Relaxed structures from a DFT study of S on N's site in AlN (P63mc)

They can include metastable forms and reference structures, such as a clean host or a free molecule. Learned potentials proposed many of the starting structures, and made any amorphous part.

A periodic cell (Al32N31S, charge +1), relaxed in r2SCAN:
64
Lattice="7.7677 2.6908 -4.9791 -1.5535 8.0724 -4.9791 7.7677 2.6908 4.9791" pbc="T T T"
N 4.637 9.838 -8.05
N 7.801 9.826 -8.05
Al 6.215 8.979 -7.458
N 7.766 6.321 -5.626
N 3.114 8.962 -5.563
N 6.219 8.976 -5.565
N 9.331 8.967 -5.564
N 10.883 11.656 -5.564
N 4.668 6.277 -5.549
Al 7.769 4.487 -5.375
Al 0.013 7.178 -4.978
Al 3.114 7.173 -4.965
Al 6.216 7.183 -4.981
Al 9.314 7.176 -4.974
Al 4.664 9.842 -4.959
Al 7.775 9.836 -4.954
Al 10.878 9.866 -4.977
Al 12.426 12.566 -4.976
N 1.556 4.48 -3.08
N 4.606 4.482 -3.072
S 7.771 4.484 -3.122
N 10.928 4.479 -3.071
N 3.113 7.174 -3.067
N 6.192 7.225 -3.072
N 9.337 7.212 -3.069
N 12.401 7.192 -3.071
N 7.777 9.847 -3.071
N 4.668 9.868 -3.081
N 10.882 9.863 -3.08
N 13.955 9.885 -3.071
Al 3.067 3.578 -2.471
Al 1.585 6.245 -2.479
Al 4.664 6.278 -2.482
Al 10.87 6.276 -2.478
Al 3.154 8.961 -2.48
Al 6.204 9.011 -2.472
Al 9.35 8.996 -2.477
Al 12.423 8.974 -2.47
Al 10.868 11.624 -2.479
Al 9.568 3.448 -2.369
Al 5.972 3.457 -2.371
Al 7.762 6.555 -2.37
N 1.591 0.877 -0.648
N 3.097 3.58 -0.574
N 4.662 6.279 -0.588
N 10.872 6.274 -0.585
N 13.946 6.262 -0.647
N 6.217 8.984 -0.574
N 9.332 8.97 -0.582
N 6.189 3.58 -0.526
N 9.346 3.576 -0.522
N 7.762 6.306 -0.524
Al 3.114 1.785 0.001
Al 4.629 4.502 0.027
Al 7.766 4.487 0.012
Al 10.907 4.496 0.025
Al 6.183 7.197 0.028
Al 9.345 7.188 0.02
Al 12.424 7.173 -0.001
N 7.765 4.488 1.942
N 10.897 4.488 1.908
Al 6.169 3.579 2.439
Al 9.358 3.568 2.439
Al 7.753 6.325 2.439

A periodic cell (Al32N31S, charge -1), relaxed in r2SCAN:
64
Lattice="7.7677 2.6908 -4.9791 -1.5535 8.0724 -4.9791 7.7677 2.6908 4.9791" pbc="T T T"
N 4.601 9.841 -8.027
N 7.782 9.845 -8.048
Al 6.194 8.978 -7.481
N 7.77 6.314 -5.663
N 4.654 6.265 -5.592
N 3.137 8.965 -5.552
N 6.225 8.971 -5.595
N 9.323 8.958 -5.599
N 10.867 11.65 -5.543
Al 7.766 4.498 -5.312
Al 6.206 7.164 -5.013
Al 9.336 7.158 -5.012
Al 7.778 9.865 -5.002
Al 3.15 7.186 -4.939
Al 4.696 9.823 -4.918
Al 10.847 9.847 -4.943
Al 12.391 12.578 -4.945
N 6.1 7.147 -3.17
N 9.446 7.132 -3.177
N 7.779 10.003 -3.179
N 1.551 4.483 -3.088
N 4.606 4.468 -3.079
N 10.977 4.451 -3.08
S 7.757 4.597 -3.076
N 12.449 7.159 -3.075
N 10.802 9.824 -3.051
N 13.924 9.88 -3.07
N 3.118 7.171 -3.043
N 4.75 9.822 -3.036
Al 3.071 3.583 -2.496
Al 1.575 6.257 -2.505
Al 4.656 6.264 -2.482
Al 10.9 6.256 -2.502
Al 3.206 8.946 -2.458
Al 12.376 8.955 -2.494
Al 10.839 11.595 -2.47
Al 5.999 3.471 -2.373
Al 9.542 3.489 -2.425
Al 6.423 8.899 -2.407
Al 9.136 8.89 -2.414
Al 7.77 6.846 -2.297
N 1.59 0.888 -0.632
N 3.128 3.564 -0.617
N 9.345 3.595 -0.588
N 4.654 6.273 -0.575
N 10.865 6.278 -0.597
N 13.944 6.272 -0.624
N 6.194 3.555 -0.523
N 7.75 6.252 -0.451
N 6.162 9.024 -0.476
N 9.382 9.021 -0.486
Al 3.136 1.781 -0.001
Al 4.644 4.487 0.03
Al 7.769 4.463 0.02
Al 10.883 4.495 0.012
Al 6.195 7.208 0.022
Al 9.313 7.208 -0.002
Al 12.415 7.184 -0.008
Al 7.776 9.852 0.001
N 7.76 4.49 1.948
N 10.895 4.505 1.898
Al 9.351 3.612 2.446
Al 7.736 6.317 2.41
Al 6.211 3.54 2.461

A periodic cell (Al32N31S, atomic moments summing to 0.4 μB), relaxed in r2SCAN:
64
Lattice="7.7677 2.6908 -4.9791 -1.5535 8.0724 -4.9791 7.7677 2.6908 4.9791" pbc="T T T"
N 4.622 9.84 -8.041
N 7.788 9.84 -8.049
Al 6.205 8.975 -7.467
N 4.657 6.267 -5.575
N 7.768 6.317 -5.645
N 3.126 8.962 -5.559
N 6.221 8.973 -5.581
N 9.325 8.963 -5.582
N 10.875 11.651 -5.555
Al 7.768 4.494 -5.325
Al 0.009 7.17 -4.977
Al 3.129 7.178 -4.956
Al 6.207 7.171 -5.002
Al 9.327 7.168 -4.997
Al 7.775 9.851 -4.978
Al 10.862 9.855 -4.96
Al 12.409 12.569 -4.963
Al 4.68 9.831 -4.938
N 1.554 4.482 -3.079
N 4.608 4.471 -3.076
N 10.953 4.463 -3.076
S 7.765 4.577 -3.081
N 3.11 7.169 -3.06
N 6.129 7.184 -3.132
N 9.407 7.175 -3.133
N 12.433 7.171 -3.075
N 4.715 9.84 -3.056
N 10.836 9.839 -3.064
N 7.778 9.926 -3.124
N 13.939 9.879 -3.068
Al 3.07 3.578 -2.484
Al 1.576 6.253 -2.489
Al 4.654 6.268 -2.484
Al 10.89 6.265 -2.492
Al 3.18 8.951 -2.471
Al 12.397 8.96 -2.484
Al 10.856 11.608 -2.476
Al 5.999 3.47 -2.379
Al 9.542 3.477 -2.401
Al 6.308 8.947 -2.443
Al 9.249 8.939 -2.45
Al 7.766 6.758 -2.32
N 1.589 0.884 -0.635
N 3.114 3.571 -0.598
N 9.345 3.585 -0.557
N 4.658 6.274 -0.582
N 10.868 6.275 -0.591
N 13.949 6.267 -0.632
N 6.192 3.564 -0.529
N 7.758 6.281 -0.48
N 6.19 9.001 -0.527
N 9.353 8.991 -0.538
Al 3.127 1.783 0
Al 4.639 4.491 0.028
Al 7.766 4.476 0.015
Al 10.895 4.494 0.017
Al 6.188 7.199 0.031
Al 9.331 7.195 0.018
Al 12.419 7.177 -0.006
N 7.765 4.486 1.942
N 10.896 4.493 1.902
Al 9.354 3.59 2.446
Al 7.746 6.317 2.427
Al 6.196 3.555 2.453

A periodic cell (Al78N77S, charge +1), relaxed in r2SCAN:
156
Lattice="10.8748 2.6908 4.9791 6.2141 5.3816 -9.9581 -1.5535 8.0724 9.9581" pbc="T T T"
Al 8.012 6.142 -7.352
N 10.875 6.279 -5.555
N 4.628 6.267 -5.517
N 7.79 6.267 -5.513
Al 6.209 7.18 -4.974
Al 12.427 7.178 -4.968
Al 4.654 4.465 -4.938
Al 9.341 7.188 -4.936
N 4.657 4.485 -3.053
N 15.502 7.133 -3.074
N 6.206 7.183 -3.08
N 12.417 7.174 -3.063
N 7.762 9.869 -3.057
N 10.846 9.875 -3.077
N 13.922 9.865 -3.077
N 7.758 4.488 -3.049
N 9.319 7.182 -3.049
Al 3.104 3.59 -2.479
Al 6.207 3.585 -2.469
Al 13.951 6.239 -2.481
Al 4.658 6.283 -2.476
Al 7.756 6.287 -2.479
Al 10.865 6.277 -2.465
Al 6.206 8.973 -2.475
Al 9.309 8.977 -2.469
Al 12.369 8.973 -2.482
Al 15.283 8.831 -2.378
N 1.589 0.88 -0.648
N 3.096 3.587 -0.577
N 6.204 3.587 -0.577
N 4.657 6.281 -0.579
N 7.757 6.286 -0.585
N 10.871 6.278 -0.563
N 13.978 6.279 -0.586
N 6.208 8.974 -0.579
N 9.316 8.974 -0.579
N 12.418 8.977 -0.584
N 4.661 11.673 -0.576
N 7.77 11.661 -0.581
N 10.871 11.661 -0.582
N 13.979 11.663 -0.576
Al 3.116 1.792 -0.001
Al 4.654 4.488 0.01
Al 7.751 4.495 -0.003
Al 10.871 4.486 0.023
Al 3.11 7.185 0.007
Al 6.207 7.181 0.012
Al 9.307 7.183 -0.003
Al 12.43 7.183 0
Al 4.659 9.874 0.013
Al 7.763 9.867 0.008
Al 10.863 9.871 0.014
Al 13.954 9.881 0.04
Al 6.222 12.556 0
Al 9.322 12.559 0.007
Al 12.419 12.561 0.01
S -0.003 1.797 1.855
N 3.161 1.792 1.907
N 1.573 4.538 1.904
N 4.653 4.49 1.909
N 7.747 4.495 1.891
N 3.123 7.196 1.904
N 6.212 7.178 1.91
N 9.308 7.184 1.891
N 12.442 7.193 1.893
N 4.664 9.877 1.911
N 7.77 9.851 1.905
N 10.873 9.866 1.911
N 13.977 9.877 1.925
N 6.244 12.519 1.908
N 9.326 12.556 1.911
N 12.425 12.555 1.91
N 15.526 12.563 1.925
N 10.874 4.485 1.953
Al 9.275 3.567 2.436
Al 10.874 6.329 2.437
Al 3.109 3.595 2.504
Al 6.204 3.591 2.493
Al 1.579 6.33 2.495
Al 4.662 6.284 2.498
Al 7.763 6.283 2.49
Al 3.114 8.98 2.495
Al 6.212 8.969 2.499
Al 9.32 8.969 2.496
Al 12.428 8.98 2.505
Al 7.795 11.621 2.501
Al 4.662 11.659 2.507
Al 10.878 11.657 2.503
Al 13.976 11.668 2.514
Al 9.374 14.349 2.503
Al 12.433 14.344 2.499
N 9.281 3.568 4.33
N 10.872 6.324 4.329
N -0.006 3.623 4.438
N 3.098 3.587 4.403
N 6.203 3.587 4.395
N 1.558 6.286 4.393
N 4.659 6.283 4.396
N 7.768 6.278 4.396
N 3.109 8.974 4.392
N 6.213 8.971 4.399
N 9.317 8.977 4.396
N 12.427 8.981 4.401
N 4.658 11.668 4.406
N 7.767 11.662 4.4
N 10.87 11.662 4.401
N 13.98 11.67 4.407
N 12.422 14.347 4.4
Al 10.872 4.487 4.579
Al 1.568 4.503 5.017
Al 4.654 4.492 4.984
Al 7.754 4.484 4.971
Al 3.111 7.184 4.989
Al 6.211 7.177 4.987
Al 9.316 7.186 4.971
Al 12.426 7.19 4.976
Al 1.56 9.867 4.979
Al 4.661 9.865 4.988
Al 7.762 9.869 4.989
Al 10.871 9.872 4.988
Al 6.215 12.537 5.024
Al 9.321 12.557 4.995
Al 12.422 12.554 4.992
Al 13.973 15.244 4.977
N 0.002 7.159 6.87
N 3.103 7.181 6.886
N 6.21 7.178 6.886
N 9.291 7.225 6.879
N 1.567 9.876 6.872
N 4.659 9.871 6.886
N 7.749 9.889 6.888
N 10.869 9.871 6.893
N 12.416 12.538 6.891
N 9.313 12.56 6.897
Al 0.042 8.945 7.419
Al 1.557 6.279 7.481
Al 4.654 6.285 7.476
Al 7.755 6.285 7.483
Al 3.113 8.973 7.474
Al 6.206 8.973 7.474
Al 9.292 9.015 7.474
Al 7.758 11.672 7.492
Al 10.863 11.661 7.486
Al 10.869 6.569 7.578
N 3.112 8.971 9.374
N 6.211 8.969 9.371
N 9.315 8.973 9.37
N 7.764 11.666 9.394
N 10.868 11.663 9.391
Al 9.296 7.192 9.998
Al 4.663 9.868 9.966
Al 7.759 9.863 9.96
Al 10.873 9.86 9.957
N 4.682 9.871 11.864
N 7.767 9.851 11.852
Al 9.321 8.974 12.459

A periodic cell (Al78N77S, charge -1), relaxed in r2SCAN:
156
Lattice="10.8748 2.6908 4.9791 6.2141 5.3816 -9.9581 -1.5535 8.0724 9.9581" pbc="T T T"
Al 7.981 6.166 -7.359
N 10.877 6.288 -5.55
N 4.632 6.26 -5.515
N 7.8 6.255 -5.505
N 6.213 8.957 -5.431
Al 12.428 7.183 -4.96
Al 4.665 4.469 -4.941
Al 6.214 7.165 -4.95
Al 9.336 7.197 -4.938
N 4.671 4.484 -3.058
N 12.417 7.183 -3.056
N 15.521 7.161 -3.068
N 10.849 9.881 -3.068
N 13.917 9.853 -3.072
N 7.78 4.476 -3.043
N 6.208 7.157 -3.046
N 9.314 7.194 -3.046
N 7.766 9.877 -3.037
Al 3.115 3.587 -2.493
Al 6.223 3.587 -2.464
Al 4.651 6.279 -2.459
Al 7.764 6.276 -2.47
Al 10.861 6.294 -2.465
Al 13.969 6.27 -2.477
Al 6.206 8.969 -2.489
Al 9.306 8.987 -2.469
Al 12.376 8.977 -2.478
Al 15.331 8.873 -2.388
N 1.582 0.894 -0.624
N 3.122 3.578 -0.614
N 6.209 3.594 -0.572
N 4.638 6.283 -0.563
N 7.753 6.292 -0.576
N 10.873 6.288 -0.566
N 13.986 6.284 -0.581
N 6.205 8.975 -0.582
N 9.321 8.98 -0.578
N 12.424 8.981 -0.582
N 4.659 11.674 -0.567
N 7.772 11.667 -0.581
N 10.882 11.666 -0.57
N 13.988 11.669 -0.58
Al 3.117 1.803 0.009
Al 1.571 4.49 -0.016
Al 4.651 4.488 0.021
Al 7.755 4.5 0.002
Al 10.877 4.486 0.015
Al 6.191 7.185 0.012
Al 9.307 7.187 -0.003
Al 12.436 7.187 -0.003
Al 4.655 9.87 0.015
Al 7.759 9.871 -0.002
Al 10.872 9.875 0.011
Al 13.97 9.89 0.034
Al 6.222 12.562 0.002
Al 9.324 12.564 0.002
Al 3.072 7.169 0.058
N 1.678 4.471 1.82
N 3.174 1.773 1.914
S 0.009 1.93 1.931
N 4.683 4.486 1.918
N 7.758 4.496 1.893
N 10.879 4.491 1.932
N 3.053 7.167 1.948
N 6.189 7.184 1.907
N 9.304 7.185 1.881
N 12.446 7.19 1.883
N 4.658 9.87 1.917
N 7.766 9.855 1.895
N 10.876 9.87 1.899
N 13.981 9.877 1.919
N 6.243 12.525 1.913
N 9.325 12.555 1.903
N 12.438 12.565 1.907
N 15.519 12.564 1.948
Al 10.874 6.322 2.437
Al 3.125 3.587 2.494
Al 6.219 3.595 2.503
Al 9.292 3.59 2.464
Al 4.618 6.285 2.505
Al 7.746 6.287 2.476
Al 3.095 8.955 2.505
Al 6.212 8.971 2.507
Al 9.32 8.972 2.486
Al 12.43 8.978 2.496
Al 7.795 11.623 2.508
Al 4.663 11.658 2.507
Al 10.884 11.669 2.478
Al 13.978 11.664 2.525
Al 9.372 14.342 2.508
Al 12.434 14.352 2.513
Al 1.367 6.238 2.571
N 10.877 6.327 4.309
N 3.1 3.595 4.405
N 6.207 3.589 4.404
N 9.296 3.59 4.358
N 4.674 6.29 4.408
N 7.754 6.272 4.359
N 3.131 8.994 4.406
N 6.236 8.978 4.41
N 9.331 8.977 4.365
N 12.42 8.979 4.373
N 4.672 11.672 4.408
N 7.782 11.65 4.41
N 10.875 11.702 4.354
N 13.973 11.661 4.422
N 12.427 14.359 4.412
N 1.61 6.331 4.507
Al 10.878 4.514 4.673
Al 1.55 4.522 5.02
Al 4.651 4.501 4.986
Al 7.757 4.498 4.981
Al 3.142 7.207 5.017
Al 6.227 7.179 4.992
Al 9.307 7.179 4.957
Al 1.566 9.864 4.978
Al 4.683 9.873 4.997
Al 7.807 9.852 5.035
Al 10.874 9.907 4.953
Al 6.234 12.532 5.029
Al 9.329 12.563 4.999
Al 12.421 12.561 4.998
Al 13.98 15.259 4.983
N 9.205 7.162 6.795
N 10.873 10.042 6.785
N -0.001 7.179 6.901
N 3.125 7.201 6.921
N 6.197 7.18 6.893
N 1.575 9.872 6.871
N 4.686 9.876 6.895
N 7.826 9.857 6.927
N 9.306 12.599 6.898
N 12.436 12.586 6.895
Al 0.035 8.963 7.438
Al 1.561 6.295 7.47
Al 4.661 6.294 7.49
Al 7.754 6.283 7.468
Al 9.514 8.925 7.549
Al 3.131 8.986 7.486
Al 6.26 8.975 7.482
Al 7.791 11.641 7.496
Al 10.87 11.717 7.472
Al 10.879 6.865 7.669
N 3.113 8.979 9.383
N 6.204 8.979 9.384
N 7.761 11.684 9.399
N 10.876 11.671 9.384
N 9.271 9.016 9.482
Al 6.225 7.188 9.966
Al 9.32 7.209 10.003
Al 4.662 9.873 9.973
Al 7.74 9.889 9.99
Al 10.876 9.852 9.972
N 4.682 9.871 11.873
N 7.751 9.877 11.891
Al 9.316 8.982 12.456

A periodic cell (Al32N31S, charge +1), relaxed in HSE06:
64
Lattice="7.7677 2.6908 -4.9791 -1.5535 8.0724 -4.9791 7.7677 2.6908 4.9791" pbc="T T T"
N 4.637 9.838 -8.05
N 7.801 9.826 -8.05
Al 6.215 8.979 -7.458
N 7.766 6.321 -5.626
N 3.114 8.962 -5.563
N 6.219 8.976 -5.565
N 9.331 8.967 -5.564
N 10.883 11.656 -5.564
N 4.668 6.277 -5.549
Al 7.769 4.487 -5.375
Al 0.013 7.178 -4.978
Al 3.114 7.173 -4.965
Al 6.216 7.183 -4.981
Al 9.314 7.176 -4.974
Al 4.664 9.842 -4.959
Al 7.775 9.836 -4.954
Al 10.878 9.866 -4.977
Al 12.426 12.566 -4.976
N 1.556 4.48 -3.08
N 4.606 4.482 -3.072
S 7.771 4.484 -3.122
N 10.928 4.479 -3.071
N 3.113 7.174 -3.067
N 6.192 7.225 -3.072
N 9.337 7.212 -3.069
N 12.401 7.192 -3.071
N 7.777 9.847 -3.071
N 4.668 9.868 -3.081
N 10.882 9.863 -3.08
N 13.955 9.885 -3.071
Al 3.067 3.578 -2.471
Al 1.585 6.245 -2.479
Al 4.664 6.278 -2.482
Al 10.87 6.276 -2.478
Al 3.154 8.961 -2.48
Al 6.204 9.011 -2.472
Al 9.35 8.996 -2.477
Al 12.423 8.974 -2.47
Al 10.868 11.624 -2.479
Al 9.568 3.448 -2.369
Al 5.972 3.457 -2.371
Al 7.762 6.555 -2.37
N 1.591 0.877 -0.648
N 3.097 3.58 -0.574
N 4.662 6.279 -0.588
N 10.872 6.274 -0.585
N 13.946 6.262 -0.647
N 6.217 8.984 -0.574
N 9.332 8.97 -0.582
N 6.189 3.58 -0.526
N 9.346 3.576 -0.522
N 7.762 6.306 -0.524
Al 3.114 1.785 0.001
Al 4.629 4.502 0.027
Al 7.766 4.487 0.012
Al 10.907 4.496 0.025
Al 6.183 7.197 0.028
Al 9.345 7.188 0.02
Al 12.424 7.173 -0.001
N 7.765 4.488 1.942
N 10.897 4.488 1.908
Al 6.169 3.579 2.439
Al 9.358 3.568 2.439
Al 7.753 6.325 2.439

A periodic cell (Al32N31S, net moment 1 μB), relaxed in HSE06:
64
Lattice="7.7677 2.6908 -4.9791 -1.5535 8.0724 -4.9791 7.7677 2.6908 4.9791" pbc="T T T"
N 4.622 9.838 -8.043
N 7.792 9.834 -8.048
Al 6.204 8.979 -7.464
N 4.656 6.266 -5.572
N 7.766 6.314 -5.644
N 3.124 8.958 -5.555
N 6.222 8.971 -5.577
N 9.327 8.96 -5.581
N 10.878 11.653 -5.554
Al 7.769 4.491 -5.333
Al 0.009 7.168 -4.974
Al 3.124 7.172 -4.957
Al 6.206 7.169 -5.001
Al 9.327 7.165 -4.997
Al 7.777 9.851 -4.981
Al 10.862 9.856 -4.962
Al 12.413 12.569 -4.965
Al 4.678 9.832 -4.942
N 1.557 4.477 -3.075
N 4.607 4.474 -3.075
N 10.954 4.465 -3.077
S 7.764 4.582 -3.084
N 3.113 7.168 -3.06
N 6.134 7.192 -3.129
N 9.402 7.181 -3.131
N 12.426 7.174 -3.075
N 4.702 9.85 -3.061
N 7.777 9.92 -3.126
N 10.847 9.85 -3.067
N 13.94 9.883 -3.064
Al 3.075 3.575 -2.481
Al 1.58 6.25 -2.49
Al 4.658 6.271 -2.483
Al 10.885 6.266 -2.491
Al 3.178 8.949 -2.471
Al 9.261 8.951 -2.455
Al 12.399 8.963 -2.482
Al 10.854 11.615 -2.473
Al 5.986 3.461 -2.374
Al 9.554 3.469 -2.399
Al 6.295 8.96 -2.445
Al 7.766 6.745 -2.321
N 1.588 0.879 -0.639
N 3.114 3.569 -0.593
N 9.349 3.583 -0.558
N 4.659 6.276 -0.58
N 10.87 6.274 -0.591
N 13.948 6.268 -0.634
N 6.193 3.567 -0.526
N 7.759 6.283 -0.482
N 6.193 8.997 -0.528
N 9.349 8.984 -0.543
Al 3.124 1.78 -0.001
Al 4.638 4.492 0.027
Al 7.771 4.476 0.01
Al 10.897 4.493 0.019
Al 6.189 7.197 0.036
Al 9.334 7.191 0.023
Al 12.42 7.176 -0.004
N 7.764 4.488 1.936
N 10.891 4.492 1.903
Al 9.35 3.586 2.442
Al 7.745 6.316 2.428
Al 6.193 3.563 2.45

A periodic cell (Al32N31S, charge -1), relaxed in HSE06:
64
Lattice="7.7677 2.6908 -4.9791 -1.5535 8.0724 -4.9791 7.7677 2.6908 4.9791" pbc="T T T"
N 4.602 9.84 -8.028
N 7.784 9.843 -8.046
Al 6.193 8.979 -7.479
N 7.77 6.312 -5.661
N 4.654 6.264 -5.592
N 3.136 8.964 -5.552
N 6.225 8.969 -5.594
N 9.324 8.957 -5.598
N 10.867 11.649 -5.545
Al 7.768 4.496 -5.315
Al 6.204 7.162 -5.012
Al 9.337 7.157 -5.01
Al 7.778 9.865 -5.005
Al 3.147 7.184 -4.942
Al 4.695 9.822 -4.919
Al 10.848 9.847 -4.944
Al 12.391 12.577 -4.947
N 6.098 7.149 -3.168
N 9.446 7.134 -3.174
N 7.779 10.008 -3.183
N 1.553 4.481 -3.084
N 4.605 4.469 -3.079
N 10.976 4.451 -3.08
S 7.756 4.604 -3.071
N 12.447 7.162 -3.075
N 10.808 9.829 -3.055
N 13.925 9.88 -3.068
N 3.116 7.17 -3.044
N 4.743 9.828 -3.04
Al 3.073 3.581 -2.493
Al 1.576 6.255 -2.504
Al 4.655 6.265 -2.483
Al 10.899 6.257 -2.501
Al 3.206 8.946 -2.461
Al 12.374 8.958 -2.495
Al 10.841 11.595 -2.47
Al 5.992 3.467 -2.371
Al 9.544 3.486 -2.423
Al 6.42 8.906 -2.41
Al 9.137 8.896 -2.418
Al 7.769 6.841 -2.3
N 1.591 0.885 -0.633
N 3.129 3.563 -0.614
N 9.348 3.596 -0.587
N 4.654 6.272 -0.575
N 10.868 6.277 -0.595
N 13.944 6.273 -0.626
N 6.196 3.555 -0.521
N 7.752 6.256 -0.453
N 6.162 9.021 -0.476
N 9.38 9.014 -0.488
Al 3.135 1.78 0
Al 4.644 4.487 0.03
Al 7.771 4.465 0.018
Al 10.887 4.495 0.014
Al 6.193 7.205 0.025
Al 9.316 7.203 0.004
Al 12.415 7.184 -0.008
Al 7.776 9.848 0.002
N 7.76 4.493 1.946
N 10.895 4.505 1.899
Al 9.351 3.615 2.444
Al 7.736 6.319 2.413
Al 6.209 3.542 2.458

A periodic cell (Al32N31S, charge +1), relaxed in DD-RSH-CAM:
64
Lattice="7.7677 2.6908 -4.9791 -1.5535 8.0724 -4.9791 7.7677 2.6908 4.9791" pbc="T T T"
N 4.634 9.833 -8.048
N 7.804 9.825 -8.049
Al 6.216 8.974 -7.455
N 7.765 6.318 -5.627
N 3.114 8.961 -5.562
N 6.217 8.977 -5.563
N 9.329 8.967 -5.564
N 10.882 11.657 -5.563
N 4.666 6.277 -5.55
Al 7.768 4.486 -5.379
Al 0.014 7.176 -4.979
Al 3.114 7.173 -4.963
Al 6.215 7.182 -4.98
Al 9.314 7.177 -4.977
Al 4.662 9.841 -4.957
Al 7.774 9.836 -4.953
Al 10.877 9.866 -4.975
Al 12.425 12.565 -4.975
N 1.556 4.479 -3.082
N 4.608 4.479 -3.068
S 7.77 4.485 -3.118
N 10.93 4.477 -3.07
N 3.114 7.174 -3.066
N 6.194 7.228 -3.068
N 9.337 7.218 -3.07
N 12.404 7.191 -3.072
N 4.668 9.87 -3.081
N 7.776 9.851 -3.071
N 10.882 9.864 -3.078
N 13.958 9.882 -3.072
Al 3.066 3.578 -2.473
Al 1.587 6.242 -2.479
Al 4.662 6.279 -2.478
Al 10.871 6.278 -2.477
Al 3.156 8.961 -2.478
Al 6.204 9.013 -2.472
Al 9.35 9 -2.479
Al 12.425 8.973 -2.471
Al 10.864 11.623 -2.477
Al 9.57 3.445 -2.372
Al 5.971 3.451 -2.372
Al 7.765 6.561 -2.373
N 1.588 0.878 -0.648
N 3.097 3.58 -0.574
N 4.663 6.279 -0.585
N 10.872 6.274 -0.585
N 13.947 6.263 -0.648
N 6.217 8.984 -0.574
N 9.333 8.97 -0.584
N 6.185 3.578 -0.53
N 9.348 3.574 -0.529
N 7.764 6.311 -0.532
Al 3.114 1.784 0
Al 4.628 4.502 0.03
Al 7.765 4.488 0.008
Al 10.905 4.496 0.026
Al 6.186 7.197 0.029
Al 9.346 7.19 0.021
Al 12.424 7.174 -0.001
N 7.764 4.488 1.937
N 10.894 4.488 1.908
Al 6.17 3.579 2.441
Al 9.357 3.569 2.442
Al 7.755 6.324 2.441

A periodic cell (Al32N31S, net moment 1 μB), relaxed in DD-RSH-CAM:
64
Lattice="7.7677 2.6908 -4.9791 -1.5535 8.0724 -4.9791 7.7677 2.6908 4.9791" pbc="T T T"
N 4.62 9.84 -8.039
N 7.793 9.836 -8.047
Al 6.204 8.978 -7.465
N 4.657 6.267 -5.574
N 7.767 6.314 -5.647
N 3.124 8.96 -5.558
N 6.221 8.972 -5.578
N 9.327 8.962 -5.58
N 10.877 11.652 -5.555
Al 7.769 4.492 -5.333
Al 0.009 7.167 -4.976
Al 3.127 7.175 -4.955
Al 6.206 7.17 -5.001
Al 9.328 7.165 -4.997
Al 7.776 9.85 -4.977
Al 10.864 9.856 -4.96
Al 12.411 12.57 -4.963
Al 4.678 9.831 -4.938
N 1.555 4.48 -3.079
N 4.605 4.471 -3.075
N 10.953 4.462 -3.076
S 7.765 4.576 -3.081
N 3.112 7.169 -3.058
N 6.133 7.19 -3.129
N 9.403 7.18 -3.131
N 12.427 7.174 -3.075
N 4.708 9.847 -3.058
N 10.842 9.846 -3.066
N 7.778 9.922 -3.124
N 13.941 9.882 -3.067
Al 3.071 3.577 -2.483
Al 1.579 6.25 -2.488
Al 4.657 6.27 -2.484
Al 10.886 6.266 -2.492
Al 9.257 8.946 -2.452
Al 3.18 8.952 -2.471
Al 12.399 8.964 -2.484
Al 10.855 11.61 -2.475
Al 5.987 3.464 -2.374
Al 9.553 3.47 -2.397
Al 6.3 8.955 -2.444
Al 7.766 6.752 -2.32
N 1.588 0.88 -0.641
N 3.114 3.569 -0.596
N 9.35 3.582 -0.557
N 4.659 6.275 -0.581
N 10.869 6.274 -0.591
N 13.95 6.268 -0.636
N 6.19 3.564 -0.527
N 7.759 6.283 -0.482
N 6.19 9 -0.527
N 9.352 8.988 -0.54
Al 3.125 1.78 -0.001
Al 4.638 4.492 0.028
Al 7.769 4.477 0.01
Al 10.897 4.494 0.019
Al 6.189 7.199 0.033
Al 9.332 7.193 0.02
Al 12.42 7.176 -0.006
N 7.763 4.487 1.938
N 10.893 4.493 1.903
Al 9.352 3.587 2.441
Al 7.746 6.317 2.427
Al 6.192 3.56 2.45

A periodic cell (Al32N31S, charge -1), relaxed in DD-RSH-CAM:
64
Lattice="7.7677 2.6908 -4.9791 -1.5535 8.0724 -4.9791 7.7677 2.6908 4.9791" pbc="T T T"
N 4.602 9.841 -8.027
N 7.787 9.842 -8.045
Al 6.194 8.979 -7.477
N 7.77 6.311 -5.661
N 4.653 6.264 -5.591
N 3.134 8.963 -5.552
N 6.225 8.969 -5.592
N 9.324 8.957 -5.596
N 10.868 11.65 -5.547
Al 7.768 4.495 -5.319
Al 6.203 7.162 -5.011
Al 9.337 7.157 -5.008
Al 7.778 9.866 -5.002
Al 3.144 7.182 -4.942
Al 4.694 9.823 -4.92
Al 10.849 9.848 -4.945
Al 12.393 12.577 -4.948
N 9.445 7.136 -3.172
N 6.098 7.15 -3.167
N 7.779 10.007 -3.181
N 1.553 4.481 -3.082
N 4.604 4.467 -3.078
N 10.974 4.45 -3.079
S 7.757 4.599 -3.072
N 12.446 7.163 -3.076
N 10.812 9.832 -3.056
N 13.927 9.881 -3.068
N 3.115 7.169 -3.044
N 4.739 9.831 -3.042
Al 3.072 3.581 -2.492
Al 1.577 6.254 -2.501
Al 4.655 6.265 -2.484
Al 10.899 6.258 -2.503
Al 3.205 8.946 -2.462
Al 12.376 8.959 -2.494
Al 10.841 11.596 -2.471
Al 5.988 3.465 -2.37
Al 9.548 3.483 -2.419
Al 6.417 8.908 -2.412
Al 9.14 8.898 -2.419
Al 7.769 6.841 -2.302
N 1.59 0.884 -0.636
N 3.128 3.563 -0.614
N 9.35 3.595 -0.586
N 4.654 6.272 -0.575
N 10.868 6.277 -0.596
N 13.945 6.273 -0.629
N 6.194 3.555 -0.522
N 7.753 6.259 -0.454
N 6.162 9.021 -0.475
N 9.379 9.012 -0.489
Al 3.134 1.779 -0.001
Al 4.644 4.487 0.03
Al 7.771 4.468 0.017
Al 10.888 4.496 0.014
Al 6.193 7.205 0.027
Al 9.317 7.203 0.007
Al 12.416 7.183 -0.008
Al 7.776 9.848 0.003
N 7.759 4.493 1.945
N 10.895 4.505 1.898
Al 9.35 3.614 2.441
Al 7.737 6.319 2.414
Al 6.207 3.543 2.456
